Relaxed structures: SnSSe

Biaxial strain was applied to a sheet of SnSSe in its plane. Positive strain is tensile. Only the atoms relaxed in the strained cells.

A sheet of SnSSe, +4.8% biaxial strain in its plane, relaxed in PBEsol (VASP):
3
Lattice="3.9037 0 0 -1.9518 3.3807 0 0 0 16.0765" pbc="T T F"
S 1.952 1.127 6.571
Sn 0 0 7.961
Se 0 2.254 9.504
